Relaxed structures from a DFT study of interstitial As in TeO2 (P41212)

They can include metastable forms and reference structures, such as a clean host or a free molecule. Learned potentials proposed many of the starting structures, and made any amorphous part.

A periodic cell (AsO32Te16, charge -1), relaxed in r2SCAN:
49
Lattice="-9.6885 0 0 0 -9.6885 0 -4.8443 -4.8443 7.7035" pbc="T T T"
Te -9.497 -4.789 0.037
Te -1.12 -9.356 0.171
As -8.21 -9.334 0.216
O -7.993 -1.434 0.413
O -2.952 -6.152 0.47
O -3.44 -1.299 0.631
O -8.175 -6.235 0.678
O -4.17 -8.434 1.459
O -4.04 -3.781 1.511
O -8.902 -3.707 1.492
Te -2.492 -7.21 1.969
Te -7.349 -2.444 1.968
Te -2.644 -2.327 1.983
Te -7.538 -7.193 2.214
O -6.037 -5.509 2.342
O -10.951 -10.284 2.431
O -6.149 -10.288 2.362
O -9.191 -8.241 2.399
O -10.797 -5.574 2.416
O -8.516 -11.373 3.211
O -3.773 -11.433 3.377
O -3.686 -6.483 3.359
Te -5.018 -9.734 3.74
O -8.253 -6.189 3.677
Te -9.78 -9.683 3.823
Te -4.94 -4.998 3.769
Te -9.811 -4.913 3.882
O -6.836 -3.51 3.992
O -11.507 -3.544 4.129
O -6.567 -8.376 4.344
O -11.417 -8.497 4.352
O -5.705 -10.79 5.133
O -10.468 -10.946 5.179
O -5.54 -6.018 5.244
O -10.422 -6.027 5.288
Te -7.182 -12.141 5.506
Te -11.919 -12.213 5.674
Te -11.919 -7.455 5.841
Te -7.003 -7.307 5.86
O -12.766 -4.419 6.183
O -5.685 -12.935 6.347
O -13.113 -9.153 6.392
O -8.235 -9.059 6.39
O -8.279 -4.19 6.378
O -10.615 -12.642 7.025
O -10.695 -8.024 7.154
O -5.815 -7.954 7.166
Te -9.606 -14.288 7.659
Te -9.414 -9.657 7.693

A periodic cell (AsO32Te16, charge +1), relaxed in r2SCAN:
49
Lattice="-9.6885 0 0 0 -9.6885 0 -4.8443 -4.8443 7.7035" pbc="T T T"
O -7.612 -5.784 0.317
O -3.014 -5.951 0.373
O -2.991 -1.138 0.481
O -7.972 -0.916 0.719
O -9.133 -8.08 1.028
As -6.275 -6.442 1.241
O -4.136 -8.413 1.288
O -4.084 -3.538 1.335
O -8.956 -3.496 1.358
Te -2.586 -7.076 1.84
Te -2.475 -2.302 1.878
Te -7.432 -2.245 1.951
O -10.932 -5.561 2.42
O -10.958 -10.36 2.461
O -6.01 -10.359 2.516
Te -7.799 -8.265 2.485
O -6.386 -5.316 2.678
O -3.835 -6.507 3.133
O -3.636 -11.521 3.317
O -8.533 -11.471 3.423
O -8.647 -6.903 3.525
Te -9.778 -5.108 3.83
Te -4.797 -9.891 3.871
Te -4.964 -4.844 3.857
Te -9.925 -9.9 3.962
O -11.449 -8.481 4.335
O -6.388 -8.359 4.31
O -11.339 -3.705 4.292
O -6.529 -3.547 4.334
O -5.454 -10.893 5.321
O -10.383 -6.066 5.325
O -5.429 -5.98 5.291
O -10.434 -11 5.394
Te -12.014 -12.375 5.724
Te -7.178 -12.181 5.734
Te -11.969 -7.359 5.761
Te -7 -7.295 5.772
O -8.332 -8.889 6.095
O -13.273 -8.923 6.185
O -13.342 -4.254 6.158
O -8.465 -4.125 6.17
O -6.112 -12.867 7.117
O -10.966 -12.995 7.166
O -5.952 -7.988 7.175
O -10.856 -7.904 7.184
Te -9.402 -9.421 7.545
Te -9.492 -14.448 7.628
Te -4.811 -14.367 7.591
Te -14.232 -9.553 7.673

A periodic cell (AsO32Te16, charge +3), relaxed in r2SCAN:
49
Lattice="-9.6885 0 0 0 -9.6885 0 -4.8443 -4.8443 7.7035" pbc="T T T"
O -7.939 -6.102 0.418
O -7.933 -1.32 0.396
O -3.077 -1.322 0.385
O -3.179 -6.411 0.584
O -4.055 -8.774 1.295
O -4.195 -3.651 1.329
O -8.963 -8.609 1.413
As -4.65 -7.083 1.353
O -8.994 -3.677 1.42
Te -7.422 -2.328 1.909
Te -2.642 -2.347 1.938
Te -7.626 -7.125 1.973
Te -1.946 -7.215 2.342
O -11.127 -10.353 2.511
O -6.342 -10.354 2.503
O -11.275 -5.378 2.726
O -6.521 -5.423 2.742
O -3.765 -6.926 2.983
O -9.043 -6.621 3.122
O -8.694 -11.569 3.281
O -3.902 -11.555 3.253
Te -9.752 -9.967 3.733
Te -5.063 -9.879 3.813
Te -9.825 -4.784 3.902
Te -5.207 -4.777 3.895
O -11.436 -8.055 4.202
O -6.512 -8.369 4.274
O -11.322 -3.447 4.315
O -6.529 -3.459 4.419
O -10.391 -10.73 5.324
O -5.457 -5.953 5.342
O -5.579 -10.81 5.366
O -10.38 -5.815 5.377
Te -7.045 -7.35 5.755
Te -12.101 -7.207 5.815
Te -11.931 -12.22 5.858
Te -7.13 -12.197 5.971
O -8.27 -8.982 6.247
O -8.281 -4.276 6.223
O -13.082 -8.924 6.268
O -13.155 -4.165 6.275
O -10.743 -7.783 7.025
O -10.658 -12.882 7.089
O -5.86 -7.907 7.116
O -5.874 -12.774 7.224
Te -9.628 -9.352 7.467
Te -9.5 -4.998 7.479
Te -14.373 -14.436 7.604
Te -14.34 -9.496 7.597

A periodic cell (AsO32Te16, charge +5), relaxed in r2SCAN:
49
Lattice="-9.6885 0 0 0 -9.6885 0 -4.8443 -4.8443 7.7035" pbc="T T T"
O -8.029 -0.915 0.53
O -8.03 -5.875 0.612
O -3.079 -1.08 0.565
O -3.314 -6.192 0.878
As -4.783 -7.024 1.146
O -9.338 -8.354 1.295
O -9.107 -3.401 1.29
O -4.187 -3.353 1.378
O -4.135 -8.59 1.589
Te -7.748 -7.275 1.818
Te -2.436 -2.364 1.819
Te -7.487 -2.226 1.782
O -10.859 -10.406 2.311
O -5.723 -6.167 2.274
O -6.06 -10.439 2.405
Te -2.043 -7.196 2.372
O -10.78 -5.52 2.471
O -8.509 -11.485 3.355
O -8.523 -6.591 3.402
O -3.349 -11.503 3.537
O -3.346 -6.611 3.611
Te -9.684 -9.905 3.693
Te -5.178 -9.772 3.909
Te -9.683 -4.919 3.971
O -11.3 -8.302 4.244
Te -4.837 -4.894 4.17
O -6.745 -8.666 4.346
O -11.382 -3.681 4.282
O -6.566 -3.893 4.428
O -10.52 -10.851 5.125
Te -12.114 -11.96 5.238
O -5.548 -11.097 5.218
O -5.437 -6.338 5.176
O -10.401 -5.989 5.329
Te -12.112 -7.248 5.644
Te -7.142 -12.296 5.731
Te -7.179 -7.374 5.69
O -3.971 -4.267 5.953
O -13.248 -8.975 6.178
O -8.544 -8.9 6.187
O -8.512 -4.257 6.28
O -6.142 -12.83 7.212
O -6.145 -7.94 7.157
O -10.94 -7.735 7.163
Te -4.95 -14.46 7.61
O -10.537 -12.477 7.551
Te -14.391 -9.475 7.631
Te -9.727 -9.145 7.601
Te -9.536 -4.921 7.692

A periodic cell (AsO32Te16, charge -2, atomic moments summing to 0.7 μB), relaxed in r2SCAN:
49
Lattice="-9.6885 0 0 0 -9.6885 0 -4.8443 -4.8443 7.7035" pbc="T T T"
Te -9.521 -4.808 0.034
Te -1.142 -9.35 0.15
As -8.218 -9.335 0.217
O -8.014 -1.433 0.427
O -2.965 -6.177 0.462
O -3.45 -1.325 0.636
O -8.197 -6.264 0.665
O -4.179 -8.46 1.459
O -4.034 -3.806 1.518
O -8.912 -3.737 1.49
Te -2.472 -7.223 1.966
Te -7.33 -2.45 1.98
Te -2.622 -2.329 1.988
Te -7.523 -7.2 2.208
O -6.022 -5.499 2.336
O -10.95 -10.288 2.432
O -6.139 -10.306 2.381
O -9.16 -8.265 2.412
O -10.789 -5.599 2.415
O -8.53 -11.39 3.207
O -3.749 -11.428 3.383
O -3.671 -6.472 3.362
Te -4.993 -9.709 3.745
O -8.246 -6.175 3.653
Te -9.776 -9.695 3.834
Te -4.909 -4.988 3.753
Te -9.794 -4.897 3.876
O -6.822 -3.475 3.987
O -11.521 -3.554 4.12
O -6.553 -8.353 4.349
O -11.408 -8.494 4.368
O -5.698 -10.767 5.134
O -10.476 -10.966 5.173
O -5.539 -5.994 5.228
O -10.413 -6.023 5.271
Te -7.193 -12.113 5.505
Te -11.94 -12.223 5.668
Te -11.929 -7.441 5.854
Te -7.012 -7.281 5.864
O -12.774 -4.428 6.176
O -5.683 -12.902 6.357
O -13.129 -9.131 6.394
O -8.238 -9.047 6.397
O -8.28 -4.178 6.385
O -10.639 -12.657 7.017
O -10.701 -8.013 7.171
O -5.831 -7.919 7.176
Te -9.624 -14.31 7.655
Te -9.426 -9.663 7.692

A periodic cell (AsO32Te16, atomic moments summing to 0.7 μB), relaxed in r2SCAN:
49
Lattice="-9.6885 0 0 0 -9.6885 0 -4.8443 -4.8443 7.7035" pbc="T T T"
Te -9.506 -4.756 0.008
As -8.109 -9.403 0.137
Te -1.041 -9.302 0.305
O -7.926 -1.499 0.364
O -3.016 -6.102 0.533
O -8.16 -6.209 0.628
O -3.253 -1.276 0.578
O -4.187 -8.449 1.488
O -8.929 -3.699 1.486
O -4.128 -3.718 1.471
Te -7.343 -2.456 1.976
Te -2.638 -2.387 1.971
Te -7.573 -7.192 2.144
Te -2.56 -7.116 2.056
O -9.295 -8.281 2.193
O -6.142 -10.338 2.334
O -10.941 -10.354 2.431
O -6.105 -5.539 2.409
O -10.878 -5.548 2.458
O -8.494 -11.394 3.236
O -3.759 -11.442 3.346
O -3.746 -6.505 3.425
O -8.366 -6.311 3.629
Te -5.015 -9.754 3.712
Te -9.782 -9.689 3.791
Te -5.028 -4.962 3.838
Te -9.818 -4.907 3.888
O -11.449 -3.511 4.118
O -6.776 -3.539 4.104
O -11.397 -8.469 4.302
O -6.575 -8.387 4.302
O -5.679 -10.799 5.122
O -10.441 -10.897 5.186
O -10.41 -5.98 5.321
O -5.634 -5.973 5.306
Te -7.138 -12.121 5.584
Te -11.876 -12.199 5.662
Te -11.917 -7.455 5.813
Te -7.07 -7.372 5.83
O -12.784 -4.445 6.111
O -13.111 -9.128 6.37
O -8.242 -9.116 6.365
O -8.155 -4.18 6.456
O -5.642 -12.792 6.56
O -10.574 -12.69 6.978
O -10.677 -8.018 7.109
O -5.846 -7.928 7.151
Te -9.539 -14.311 7.67
Te -9.463 -9.642 7.677

A periodic cell (AsO32Te16, charge +2, atomic moments summing to 0.8 μB), relaxed in r2SCAN:
49
Lattice="-9.6885 0 0 0 -9.6885 0 -4.8443 -4.8443 7.7035" pbc="T T T"
O -7.671 -5.849 0.307
O -2.991 -5.922 0.37
O -2.994 -1.12 0.484
O -7.978 -0.908 0.736
O -9.205 -8.154 1.159
As -6.311 -6.427 1.186
O -4.142 -8.372 1.278
O -8.966 -3.492 1.335
O -4.08 -3.532 1.323
Te -2.57 -7.062 1.843
Te -7.446 -2.257 1.947
Te -2.482 -2.303 1.869
O -10.932 -5.551 2.439
O -10.968 -10.384 2.473
O -6.039 -10.354 2.531
Te -7.77 -8.262 2.53
O -6.309 -5.228 2.552
O -3.831 -6.497 3.125
O -3.655 -11.539 3.305
O -8.551 -11.492 3.426
O -8.554 -6.864 3.521
Te -4.948 -4.836 3.842
Te -9.908 -9.924 3.948
Te -4.787 -9.919 3.864
Te -9.804 -5.061 3.856
O -11.398 -8.494 4.318
O -6.435 -8.389 4.32
O -11.328 -3.701 4.32
O -6.53 -3.577 4.33
O -5.453 -6.003 5.24
O -5.433 -10.911 5.323
O -10.358 -6.085 5.33
O -10.403 -10.956 5.423
Te -12.03 -12.363 5.742
Te -7.158 -12.197 5.734
Te -11.934 -7.392 5.754
Te -7.02 -7.27 5.754
O -8.369 -8.912 6.078
O -13.282 -8.923 6.167
O -13.336 -4.222 6.2
O -8.461 -4.128 6.17
O -6.094 -12.859 7.134
O -10.957 -12.936 7.181
O -10.852 -7.989 7.183
O -5.973 -7.981 7.16
Te -9.478 -14.436 7.641
Te -4.819 -14.374 7.618
Te -14.293 -9.51 7.638
Te -9.377 -9.442 7.556

A periodic cell (AsO32Te16, charge +4, atomic moments summing to 0.8 μB), relaxed in r2SCAN:
49
Lattice="-9.6885 0 0 0 -9.6885 0 -4.8443 -4.8443 7.7035" pbc="T T T"
O -8.009 -1.341 0.339
O -3.061 -1.225 0.346
O -8.021 -6.165 0.393
O -3.606 -6.16 0.453
O -3.967 -8.691 1.289
O -4.164 -3.561 1.315
O -9.025 -8.678 1.356
O -8.996 -3.701 1.403
As -4.592 -7.05 1.571
Te -7.419 -2.361 1.836
Te -7.741 -7.301 1.862
Te -2.644 -2.306 1.871
O -6.329 -10.363 2.418
O -5.938 -5.603 2.523
O -11.091 -10.323 2.558
Te -1.672 -7.241 2.56
O -11.264 -5.361 2.861
O -3.595 -6.892 3.034
O -9.122 -6.71 3.04
O -3.871 -11.516 3.219
O -8.651 -11.634 3.269
Te -9.701 -10.043 3.784
Te -5.062 -9.911 3.759
Te -4.983 -4.746 3.945
Te -9.847 -4.667 4.016
O -6.567 -8.455 4.28
O -11.298 -8.062 4.3
O -6.563 -3.646 4.326
O -11.306 -3.416 4.403
O -5.551 -10.938 5.264
O -5.389 -5.969 5.311
O -10.334 -10.815 5.375
O -10.365 -5.778 5.441
Te -7.102 -7.398 5.725
Te -7.111 -12.238 5.831
Te -11.954 -12.136 5.919
Te -12.119 -7.142 5.907
O -8.437 -4.179 6.161
O -13.091 -8.895 6.28
O -8.342 -8.95 6.251
O -13.244 -4.129 6.251
O -5.909 -7.897 7.11
O -10.796 -7.64 7.125
O -5.974 -12.827 7.186
O -10.825 -12.823 7.265
Te -9.668 -9.354 7.525
Te -9.536 -4.937 7.513
Te -4.793 -4.804 7.508
Te -14.38 -9.47 7.57

A periodic cell (AsO32Te16, charge +5), relaxed in r2SCAN:
49
Lattice="-9.6885 0 0 0 -9.6885 0 -4.8443 -4.8443 7.7035" pbc="T T T"
Te -4.682 -4.814 0.041
Te -4.229 -0.11 0.02
O -3.077 -6.131 0.453
O -2.94 -1.485 0.499
O -8.008 -1.406 0.522
As -7.546 -9.427 0.573
O -7.948 -5.998 0.574
O -3.916 -8.675 1.487
O -4.111 -3.773 1.515
O -9.014 -3.645 1.496
O -8.591 -8.571 1.596
O -6.246 -10.056 1.978
Te -2.538 -6.997 2.02
Te -7.434 -2.61 2.039
Te -7.318 -6.858 2.143
Te -2.556 -2.388 2.157
O -11.146 -5.356 2.545
O -6.2 -5.183 2.473
O -11.073 -10.457 2.552
O -3.97 -11.346 3.182
O -3.932 -6.517 3.242
O -8.462 -11.478 3.394
O -8.683 -6.442 3.366
Te -5.055 -9.57 3.503
Te -4.837 -4.731 3.684
Te -9.961 -9.892 3.932
Te -9.925 -4.954 3.933
O -6.603 -3.404 4.087
O -6.611 -8.231 4.181
O -11.427 -8.547 4.357
O -11.696 -3.607 4.485
O -5.828 -10.588 4.928
O -10.413 -6.064 5.346
O -5.567 -5.611 5.345
O -10.472 -11.048 5.431
Te -7.136 -11.91 5.452
Te -7.244 -7.612 5.84
Te -12.09 -12.162 5.895
Te -11.937 -7.505 5.859
O -8.334 -9.191 6.283
O -13.128 -9.138 6.323
O -5.623 -12.549 6.554
O -7.718 -4.29 6.556
O -13.294 -4.363 6.711
O -5.848 -7.99 7.03
Te -5.575 -4.697 7.035
O -10.691 -8.008 7.192
O -11.163 -13.182 7.441
Te -14.34 -9.598 7.678

A periodic cell (AsO32Te16, charge +3), relaxed in r2SCAN:
49
Lattice="-9.6885 0 0 0 -9.6885 0 -4.8443 -4.8443 7.7035" pbc="T T T"
O -3.441 -6.251 0.32
O -7.959 -1.336 0.329
O -3.089 -1.323 0.349
O -7.943 -6.128 0.388
O -3.943 -8.72 1.22
O -4.185 -3.683 1.317
O -8.979 -8.637 1.38
As -4.566 -7.077 1.435
O -8.987 -3.673 1.378
Te -2.685 -2.359 1.903
Te -7.425 -2.344 1.856
Te -7.643 -7.144 1.954
O -11.135 -10.35 2.543
O -6.381 -10.341 2.482
Te -1.683 -7.226 2.507
O -11.28 -5.338 2.808
O -3.591 -6.905 2.939
O -6.779 -5.438 2.874
O -9.176 -6.663 3.027
O -8.701 -11.635 3.242
O -3.946 -11.551 3.215
Te -9.726 -10.019 3.738
Te -5.082 -9.862 3.779
Te -5.309 -4.825 3.873
Te -9.832 -4.695 3.944
O -6.535 -8.347 4.258
O -11.31 -8.07 4.269
O -11.295 -3.406 4.349
O -6.472 -3.402 4.424
O -10.345 -10.776 5.341
O -5.559 -10.755 5.362
O -5.489 -5.954 5.359
O -10.34 -5.77 5.404
Te -7.108 -7.372 5.755
Te -11.955 -12.189 5.884
Te -12.08 -7.17 5.878
Te -7.158 -12.151 5.957
O -8.318 -8.99 6.205
O -8.33 -4.206 6.173
O -13.216 -4.133 6.231
O -13.099 -8.885 6.26
O -5.914 -7.934 7.112
O -10.753 -7.715 7.077
O -10.743 -12.877 7.156
O -5.929 -12.745 7.237
Te -9.628 -9.437 7.473
Te -9.517 -4.951 7.47
Te -14.43 -14.417 7.568
Te -14.363 -9.495 7.564

A periodic cell (AsO32Te16, charge -3), relaxed in r2SCAN:
49
Lattice="-9.6885 0 0 0 -9.6885 0 -4.8443 -4.8443 7.7035" pbc="T T T"
Te -4.203 -9.409 0.063
O -2.511 -8.504 0.098
Te -9.728 -4.645 0.071
Te -4.534 -4.591 0.11
O -3.332 -1.487 0.517
O -3.197 -6.011 0.847
O -8.115 -5.689 0.828
O -8.097 -0.935 0.776
O -9.467 -8.057 1.17
O -9.369 -3.319 1.35
O -4.654 -3.847 1.829
Te -7.539 -7.108 1.943
O -4.175 -8.582 1.961
Te -7.481 -2.18 2.015
Te -2.517 -2.301 2.069
Te -2.602 -7.217 2.186
O -11.079 -10.511 2.316
O -6.114 -10.392 2.412
O -6.122 -5.823 2.529
O -10.995 -5.528 2.571
O -3.77 -11.451 3.361
O -8.553 -11.315 3.48
O -8.582 -6.48 3.531
O -3.681 -6.516 3.617
Te -5.085 -4.979 3.847
Te -5.04 -9.774 3.855
Te -9.773 -9.672 3.853
Te -9.844 -4.942 3.944
O -6.754 -3.551 3.955
O -6.431 -8.23 4.057
O -11.607 -3.522 4.34
O -11.538 -8.403 4.449
O -10.56 -10.79 5.109
O -5.932 -10.744 5.185
O -8.587 -9.077 5.31
O -5.765 -5.993 5.323
O -10.514 -6.011 5.359
Te -7.315 -7.441 5.538
Te -7.171 -12.465 5.671
Te -12.233 -12.062 5.697
O -8.385 -4.493 5.8
Te -12.044 -7.34 5.894
O -5.417 -12.989 6.174
O -13.415 -8.932 6.385
O -12.788 -13.784 6.67
O -6.372 -8.239 6.98
O -10.913 -8.027 7.244
Te -14.428 -14.248 7.597
As -10.493 -11.908 7.573

A periodic cell (AsO32Te16, charge +5), relaxed in HSE06:
49
Lattice="-9.6885 0 0 0 -9.6885 0 -4.8443 -4.8443 7.7035" pbc="T T T"
Te -4.677 -0.051 0.002
O -8.049 -0.912 0.527
O -8.039 -5.877 0.598
O -3.094 -1.078 0.583
O -3.324 -6.212 0.89
As -4.79 -7.024 1.148
O -9.33 -8.348 1.278
O -9.092 -3.402 1.284
O -4.162 -3.358 1.381
O -4.157 -8.577 1.587
Te -7.757 -7.263 1.803
Te -2.439 -2.349 1.827
Te -7.507 -2.207 1.776
O -10.861 -10.401 2.313
O -5.719 -6.172 2.26
O -6.065 -10.445 2.413
Te -2.066 -7.177 2.375
O -10.778 -5.53 2.471
O -8.515 -11.46 3.344
O -8.522 -6.592 3.379
O -3.326 -11.517 3.538
O -3.34 -6.609 3.618
Te -9.695 -9.901 3.684
Te -5.206 -9.784 3.917
Te -9.686 -4.946 3.962
O -11.304 -8.296 4.242
Te -4.848 -4.906 4.191
O -6.747 -8.666 4.348
O -11.354 -3.685 4.293
O -6.552 -3.893 4.44
O -10.531 -10.84 5.11
Te -12.09 -11.968 5.223
O -5.573 -11.096 5.221
O -5.451 -6.345 5.173
O -10.397 -6.002 5.317
Te -12.088 -7.263 5.646
Te -7.14 -12.31 5.734
Te -7.17 -7.389 5.699
O -4 -4.282 5.948
O -13.244 -8.961 6.182
O -8.534 -8.897 6.206
O -8.507 -4.252 6.296
O -6.142 -12.834 7.206
O -6.14 -7.948 7.151
O -10.932 -7.753 7.166
Te -4.951 -14.45 7.61
O -10.518 -12.469 7.555
Te -14.377 -9.461 7.625
Te -9.706 -9.134 7.613

A periodic cell (AsO32Te16, charge +4, net moment 1 μB), relaxed in HSE06:
49
Lattice="-9.6885 0 0 0 -9.6885 0 -4.8443 -4.8443 7.7035" pbc="T T T"
O -8.016 -1.343 0.349
O -8.042 -6.169 0.392
O -3.075 -1.217 0.359
O -3.625 -6.157 0.475
O -3.991 -8.676 1.294
O -4.163 -3.554 1.313
O -9.018 -8.68 1.351
O -8.983 -3.699 1.392
As -4.587 -7.042 1.583
Te -7.428 -2.349 1.836
Te -7.766 -7.289 1.855
Te -2.659 -2.294 1.872
O -6.337 -10.377 2.427
O -5.897 -5.622 2.504
O -11.09 -10.335 2.559
Te -1.681 -7.24 2.579
O -11.258 -5.36 2.855
O -3.591 -6.9 3.027
O -9.129 -6.716 3.033
O -3.875 -11.503 3.215
O -8.652 -11.63 3.264
Te -9.711 -10.063 3.777
Te -5.082 -9.924 3.758
Te -4.991 -4.764 3.943
Te -9.86 -4.682 4.018
O -6.568 -8.46 4.296
O -11.301 -8.045 4.315
O -6.555 -3.653 4.317
O -11.293 -3.414 4.403
O -5.567 -10.945 5.254
O -5.399 -5.972 5.301
O -10.344 -10.814 5.365
O -10.374 -5.772 5.44
Te -7.093 -7.415 5.734
Te -7.098 -12.252 5.817
Te -11.931 -12.145 5.919
Te -12.101 -7.146 5.913
O -8.431 -4.173 6.167
O -13.235 -4.122 6.25
O -13.092 -8.87 6.282
O -8.337 -8.946 6.266
O -5.906 -7.901 7.114
O -10.788 -7.644 7.124
O -5.973 -12.846 7.166
O -10.817 -12.822 7.264
Te -9.657 -9.342 7.531
Te -9.519 -4.918 7.516
Te -4.773 -4.789 7.502
Te -14.368 -9.453 7.566

A periodic cell (AsO32Te16, charge +3), relaxed in HSE06:
49
Lattice="-9.6885 0 0 0 -9.6885 0 -4.8443 -4.8443 7.7035" pbc="T T T"
O -7.952 -6.091 0.422
O -7.94 -1.311 0.409
O -3.091 -1.319 0.397
O -3.177 -6.427 0.613
O -4.084 -8.77 1.3
O -4.197 -3.647 1.315
O -8.952 -8.597 1.405
As -4.638 -7.082 1.36
O -8.982 -3.666 1.403
Te -7.432 -2.314 1.909
Te -2.661 -2.342 1.938
Te -7.635 -7.105 1.967
Te -1.961 -7.215 2.35
O -11.129 -10.373 2.511
O -6.343 -10.369 2.511
O -11.271 -5.384 2.72
O -6.519 -5.419 2.737
O -3.769 -6.938 2.978
O -9.042 -6.62 3.116
O -3.905 -11.55 3.25
O -8.691 -11.563 3.28
Te -9.764 -9.986 3.727
Te -5.079 -9.896 3.816
Te -9.839 -4.807 3.897
Te -5.227 -4.784 3.901
O -11.432 -8.041 4.208
O -6.501 -8.37 4.284
O -11.312 -3.456 4.323
O -6.528 -3.463 4.426
O -10.393 -10.734 5.313
O -5.468 -5.95 5.34
O -5.595 -10.82 5.356
O -10.381 -5.822 5.369
Te -7.028 -7.36 5.757
Te -12.081 -7.213 5.812
Te -11.91 -12.235 5.858
Te -7.113 -12.205 5.973
O -8.267 -8.976 6.25
O -8.28 -4.258 6.231
O -13.084 -8.901 6.26
O -13.156 -4.154 6.273
O -10.739 -7.795 7.019
O -10.662 -12.888 7.098
O -5.857 -7.912 7.113
O -5.871 -12.787 7.22
Te -9.619 -9.338 7.461
Te -9.486 -4.985 7.481
Te -14.353 -14.42 7.607
Te -14.322 -9.477 7.591

A periodic cell (AsO32Te16, charge +2, net moment 1 μB), relaxed in HSE06:
49
Lattice="-9.6885 0 0 0 -9.6885 0 -4.8443 -4.8443 7.7035" pbc="T T T"
O -7.675 -5.844 0.319
O -3.009 -5.925 0.374
O -3.001 -1.118 0.488
O -7.994 -0.913 0.73
O -9.209 -8.16 1.159
As -6.331 -6.414 1.191
O -4.133 -8.371 1.28
O -8.961 -3.491 1.329
O -4.068 -3.531 1.32
Te -2.583 -7.045 1.842
Te -2.495 -2.284 1.871
Te -7.462 -2.243 1.944
O -10.964 -10.39 2.474
O -6.042 -10.36 2.526
Te -7.784 -8.246 2.534
O -10.939 -5.557 2.452
O -6.303 -5.228 2.547
O -3.84 -6.479 3.113
O -3.651 -11.526 3.308
O -8.547 -11.473 3.419
O -8.56 -6.861 3.51
Te -4.955 -4.847 3.85
Te -9.915 -9.93 3.939
Te -4.806 -9.94 3.859
Te -9.817 -5.07 3.86
O -11.385 -8.5 4.327
O -6.443 -8.387 4.327
O -11.316 -3.709 4.328
O -6.521 -3.588 4.335
O -5.461 -6.002 5.24
O -5.451 -10.916 5.313
O -10.365 -6.09 5.324
O -10.408 -10.951 5.402
Te -12.009 -12.375 5.743
Te -7.139 -12.216 5.732
Te -11.921 -7.408 5.755
Te -7.003 -7.292 5.758
O -8.378 -8.905 6.103
O -13.274 -8.922 6.174
O -13.332 -4.212 6.198
O -8.454 -4.116 6.18
O -6.086 -12.867 7.13
O -10.946 -12.94 7.171
O -10.846 -7.998 7.176
O -5.963 -7.992 7.157
Te -9.461 -14.421 7.643
Te -4.802 -14.366 7.609
Te -14.279 -9.499 7.636
Te -9.379 -9.438 7.569

A periodic cell (AsO32Te16, charge +1), relaxed in HSE06:
49
Lattice="-9.6885 0 0 0 -9.6885 0 -4.8443 -4.8443 7.7035" pbc="T T T"
O -7.622 -5.781 0.331
O -3.033 -5.954 0.378
O -2.999 -1.136 0.484
O -7.989 -0.922 0.712
O -9.134 -8.08 1.02
As -6.294 -6.438 1.248
O -4.129 -8.41 1.286
O -4.071 -3.539 1.329
O -8.948 -3.497 1.356
Te -2.599 -7.061 1.84
Te -2.491 -2.283 1.88
Te -7.449 -2.229 1.949
O -10.941 -5.568 2.43
O -10.951 -10.369 2.467
O -6.018 -10.357 2.511
Te -7.807 -8.235 2.483
O -6.384 -5.323 2.682
O -3.841 -6.492 3.125
O -3.637 -11.505 3.314
O -8.526 -11.454 3.418
O -8.66 -6.895 3.513
Te -9.789 -5.121 3.831
Te -4.821 -9.909 3.869
Te -4.973 -4.858 3.868
Te -9.925 -9.906 3.955
O -11.433 -8.491 4.345
O -6.392 -8.356 4.319
O -11.326 -3.711 4.299
O -6.518 -3.559 4.338
O -5.472 -10.896 5.312
O -10.395 -6.071 5.317
O -5.432 -5.979 5.295
O -10.439 -10.998 5.375
Te -11.995 -12.385 5.722
Te -7.158 -12.201 5.731
Te -11.955 -7.378 5.763
Te -6.982 -7.315 5.775
O -8.335 -8.877 6.12
O -13.264 -8.922 6.194
O -13.341 -4.243 6.151
O -8.459 -4.111 6.176
O -6.106 -12.875 7.115
O -10.961 -13.004 7.154
O -5.943 -8 7.172
O -10.85 -7.915 7.178
Te -9.476 -14.431 7.627
Te -4.792 -14.356 7.58
Te -9.401 -9.417 7.554
Te -14.211 -9.544 7.676

A periodic cell (AsO32Te16, net moment 1 μB), relaxed in HSE06:
49
Lattice="-9.6885 0 0 0 -9.6885 0 -4.8443 -4.8443 7.7035" pbc="T T T"
Te -9.491 -4.744 0.005
As -8.088 -9.416 0.133
Te -1.01 -9.288 0.316
O -7.934 -1.497 0.374
O -3.034 -6.088 0.546
O -8.184 -6.221 0.639
O -3.277 -1.272 0.578
O -4.171 -8.437 1.473
O -8.915 -3.705 1.477
O -4.118 -3.709 1.474
Te -2.572 -7.099 2.049
Te -7.363 -2.452 1.975
Te -2.661 -2.364 1.963
O -9.285 -8.289 2.19
Te -7.61 -7.201 2.154
O -6.147 -10.347 2.335
O -10.918 -10.345 2.429
O -6.089 -5.556 2.404
O -10.88 -5.568 2.464
O -8.497 -11.393 3.226
O -3.758 -11.424 3.343
O -3.719 -6.497 3.417
O -8.375 -6.308 3.625
Te -5.036 -9.773 3.71
Te -9.793 -9.698 3.801
Te -5.038 -4.984 3.82
Te -9.834 -4.926 3.89
O -11.443 -3.516 4.128
O -6.76 -3.549 4.116
O -11.378 -8.457 4.307
O -6.563 -8.401 4.316
O -5.685 -10.813 5.12
O -10.468 -10.889 5.183
O -10.427 -5.983 5.316
O -5.635 -5.981 5.286
Te -7.143 -12.143 5.577
Te -11.873 -12.21 5.655
Te -11.903 -7.461 5.817
Te -7.046 -7.381 5.828
O -12.778 -4.433 6.133
O -13.1 -9.125 6.377
O -8.242 -9.093 6.381
O -8.169 -4.166 6.44
O -5.652 -12.795 6.564
O -10.578 -12.688 6.966
O -10.679 -8.019 7.114
O -5.833 -7.931 7.145
Te -9.526 -14.285 7.664
Te -9.452 -9.62 7.684
